Computed properties of Ta3NbN4Br4 (P3m1)

Ta3NbN4Br4 was modelled from NbNBr (P3m1; itself made from NbSe2 by substitution) by replacing 75% of the Nb by Ta in an ordered pattern.

VASP relaxed the cell in PBE+D3(BJ), with PBE PAW potentials (N, Br, Nb_sv, Ta_pv), a 520 eV cutoff, Gaussian smearing of 0.1 eV.

Computing times, on virtual CPUs of a shared server
Method | k-points | One run
PBE+D3(BJ) (VASP) | 12×12×2 | 2.8 min on 4 CPUs
SCAN (VASP) | 12×12×2 | 34 min on 4 CPUs
One run is the wall time to compute the 12-atom cell from scratch, at fixed geometry with those k-points, plus any analysis of its bands, orbitals and charges, which differs between methods.

The density of states is a broadened average over interpolated bands, and can be 20% or more from the value at the Fermi level itself. The formation energy's elemental references include the Br2 molecule.

Method | Formation energy (eV/atom) | Volume per atom (Å³) | Density of states within 0.4 eV of E_F (states/eV per atom)
PBE+D3(BJ) | −0.515 | 17.11 | 0.43

It has no band gap in PBE+D3(BJ). Local-orbital LDA in the program SIESTA disagrees on the formation energy, giving −0.932 eV/atom.

Its PBE+D3(BJ) energy of mixing from NbNBr and TaNBr in the P3m1 structure is +10 meV/atom.

Trigonal, P3m1 (No. 156), with a = 3.263 Å, c = 22.260 Å
N 1a (0, 0, 0.2750), 1c (2/3, 1/3, 0.1008), 1a (0, 0, 0.2019), 1b (1/3, 2/3, 0.5323)
Br 1c (2/3, 1/3, 0.9716), 1a (0, 0, 0.6559), 1a (0, 0, 0.8264), 1b (1/3, 2/3, 0.4027)
Ta 1b (1/3, 2/3, 0.0650), 1c (2/3, 1/3, 0.4938), 1b (1/3, 2/3, 0.7401)
Nb 1b (1/3, 2/3, 0.2345)